Relaxed structures: Fe7Cr6

Biaxial strain was applied to Fe7Cr6 in the (0001) plane. Positive strain is tensile. The atoms and the rest of the lattice relaxed, so that the only stress is the imposed one.

Fe7Cr6 (R-3m), spin-polarized, relaxed in r2SCAN (doubtful):
{"group": "R-3m", "cell": {"a": 4.691, "c": 26.344}, "sites": [["Cr", "6c", 0, 0, 0.1671], ["Cr", "6c", 0, 0, 0.3486], ["Cr", "6c", 0, 0, 0.4512], ["Fe", "3a", 0, 0, 0], ["Fe", "18h", 0.0039, 0.5019, 0.4081]]}

Fe7Cr6 (R-3m), -1% biaxial strain in the (0001) plane, spin-polarized, relaxed in PBEsol:
{"group": "R-3m", "cell": {"a": 4.45, "c": 24.109}, "sites": [["Cr", "6c", 0, 0, 0.1645], ["Cr", "6c", 0, 0, 0.3503], ["Cr", "6c", 0, 0, 0.4548], ["Fe", "3a", 0, 0, 0], ["Fe", "18h", 0.0052, 0.5026, 0.4111]]}

Fe7Cr6 (R-3m), +1% biaxial strain in the (0001) plane, spin-polarized, relaxed in PBEsol (doubtful):
{"group": "R-3m", "cell": {"a": 4.54, "c": 23.805}, "sites": [["Cr", "6c", 0, 0, 0.1651], ["Cr", "6c", 0, 0, 0.3497], ["Cr", "6c", 0, 0, 0.4551], ["Fe", "3a", 0, 0, 0], ["Fe", "18h", 0.0053, 0.5026, 0.4113]]}

Fe7Cr6 (R-3m), +1% biaxial strain in the (0001) plane, spin-polarized, relaxed in r2SCAN (doubtful):
{"group": "R-3m", "cell": {"a": 4.72, "c": 26.317}, "sites": [["Cr", "6c", 0, 0, 0.1672], ["Cr", "6c", 0, 0, 0.3486], ["Cr", "6c", 0, 0, 0.4511], ["Fe", "3a", 0, 0, 0], ["Fe", "18h", 0.004, 0.502, 0.408]]}

Fe7Cr6 (R-3m), +2% biaxial strain in the (0001) plane, spin-polarized, relaxed in PBEsol (doubtful):
{"group": "R-3m", "cell": {"a": 4.585, "c": 23.676}, "sites": [["Cr", "6c", 0, 0, 0.1653], ["Cr", "6c", 0, 0, 0.3495], ["Cr", "6c", 0, 0, 0.4553], ["Fe", "3a", 0, 0, 0], ["Fe", "18h", 0.0052, 0.5026, 0.4114]]}

Fe7Cr6 (R-3m), +2% biaxial strain in the (0001) plane, spin-polarized, relaxed in r2SCAN (doubtful):
{"group": "R-3m", "cell": {"a": 4.767, "c": 26.267}, "sites": [["Cr", "6c", 0, 0, 0.1672], ["Cr", "6c", 0, 0, 0.3485], ["Cr", "6c", 0, 0, 0.4508], ["Fe", "3a", 0, 0, 0], ["Fe", "18h", 0.004, 0.502, 0.4079]]}

Fe7Cr6 (R-3m), +2% biaxial strain in the (0001) plane, other dimensions held, spin-polarized, relaxed in PBEsol (doubtful):
{"group": "R-3m", "cell": {"a": 4.585, "c": 23.949}, "sites": [["Cr", "6c", 0, 0, 0.1654], ["Cr", "6c", 0, 0, 0.3496], ["Cr", "6c", 0, 0, 0.4557], ["Fe", "3a", 0, 0, 0], ["Fe", "18h", 0.0046, 0.5023, 0.4115]]}

Fe7Cr6 (R-3m), +2% biaxial strain in the (0001) plane, other dimensions held, spin-polarized, relaxed in r2SCAN (doubtful):
{"group": "R-3m", "cell": {"a": 4.767, "c": 25.28}, "sites": [["Cr", "6c", 0, 0, 0.1669], ["Cr", "6c", 0, 0, 0.349], ["Cr", "6c", 0, 0, 0.4508], ["Fe", "3a", 0, 0, 0], ["Fe", "18h", 0.0041, 0.502, 0.4084]]}
